Tetragonal NiPtAg2Co4 from first principles

NiPtAg2Co4 was modelled from PtAgCu2 (P4/mmm; itself made from PtCu3 by substitution) by making a 2 + 2 superlattice of Pt and Ni (001) planes, then replacing Cu by Co.

The DFT code relaxed the cell in PBEsol, with the DFT code's soft PAW datasets, plane waves to 420 eV, Gaussian smearing of 0.1 eV. A copy was also relaxed with the machine-learned potential PET-OMat-S.

Computing times, on virtual CPUs of a shared Intel Xeon (Granite Rapids) server
Method | k-points | One run
PBEsol | 8×8×3 | 1.8 min on 8 CPUs
PET-OMat-S | n/a | under 1 s on 1 CPU
One run is the wall time to compute the 16-atom cell from scratch, at fixed geometry with those k-points, plus any analysis of its bands, orbitals and charges, which differs between methods.

A machine-learned potential finds that this structure, once disturbed, distorts and gains at least 106 meV per atom. The density of states is a broadened average over interpolated bands, and can be 20% or more from the value at the Fermi level itself. Bulk NiPtAg2Co4 was computed with parallel spins. At its relaxed geometry under PBEsol, one antiparallel start ends about 110 meV per magnetic atom higher, and no other order was tried.

The crystal is tetragonal (P4/mmm). Its primitive cell in POSCAR format:
NiPtAg2Co4
1.0
-4.3718 0 0
0 -4.3718 0
0 0 10.6731
Co Ag Ni Pt
8 4 2 2
Direct
0.5 0 0.125
0.5 0 0.3663
0.5 0 0.625
0.5 0 0.8837
0 0.5 0.125
0 0.5 0.3663
0 0.5 0.625
0 0.5 0.8837
0.5 0.5 0.0022
0.5 0.5 0.2478
0.5 0.5 0.4978
0.5 0.5 0.7522
0 0 0.0058
0 0 0.2442
0 0 0.4929
0 0 0.7571

At 0 K, PET-OMat-S finds it unstable, with imaginary vibration at the zone centre (down to 98i cm⁻¹). In PBEsol it is unstable against its elements.

Method | Formation energy (eV/atom) | Spin moment per atom (μB) | Volume per atom (Å³) | Density of states within 0.4 eV of E_F (states/eV per atom)
PBEsol | 0.366 | 0.96 | 12.75 | 1.41
PET-OMat-S | 0.340 | n/a | 13.38 | n/a

It has no band gap in PBEsol, and the states at the Fermi level are mainly Co d. r2SCAN in a DFT program has no result, as it didn't converge within the allowed steps.